Tetragonal Lu6InPbC2 from first principles

Lu6InPbC2 was modelled from Lu3SnC (Pm-3m) by replacing Sn by Pb, then making a 1 + 1 superlattice of Pb and In (001) planes.

Structure relaxed by r2SCAN in the program VASP. Relaxed separately: PBEsol (VASP) and the machine-learned potential MACE-MPA-0.

Computing times, on virtual CPUs of a shared Intel Xeon server
Method | k-points | One run
r2SCAN (VASP) | 7×7×4 | not given
r2SCAN (GPAW) | 7×7×4 | 6.9 min on 8 CPUs
PBEsol (VASP) | 7×7×4 | not given
mBEEF (VASP) | 7×7×4 | not given
MACE-MPA-0 | n/a | under 1 s on 1 CPU
One run is the wall time to compute the 10-atom cell from scratch, at fixed geometry with those k-points, plus any analysis of its bands, orbitals and charges, which differs between methods.

The formation energy's elemental references include diamond-cubic C. The density of states is a broadened average over interpolated bands, and can be 20% or more from the value at the Fermi level itself.

Property | r2SCAN | PBEsol | MACE-MPA-0
Formation energy (eV/atom) | −0.740 | −0.612 | −0.612
Volume per atom (Å³) | 21.60 | 20.99 | 22.04
Bulk modulus (GPa) | n/a | n/a | 87
Density of states within 0.4 eV of E_F (states/eV per atom) | 0.28 | 0.28 | n/a

It has no band gap in r2SCAN, and the states at the Fermi level are mainly Lu d.

At 0 K, MACE-MPA-0 finds no imaginary vibration in a supercell of 40 atoms.

The crystal is tetragonal (P4/mmm). Its primitive cell in POSCAR format:
Lu6InPbC2
1.0
4.7624 0 0
0 4.7624 0
0 0 9.5242
C In Pb Lu
2 1 1 6
Direct
0.5 0.5 0.2511
0.5 0.5 0.7489
0 0 0
0 0 0.5
0 0.5 0.2452
0 0.5 0.7548
0.5 0 0.2452
0.5 0 0.7548
0.5 0.5 0
0.5 0.5 0.5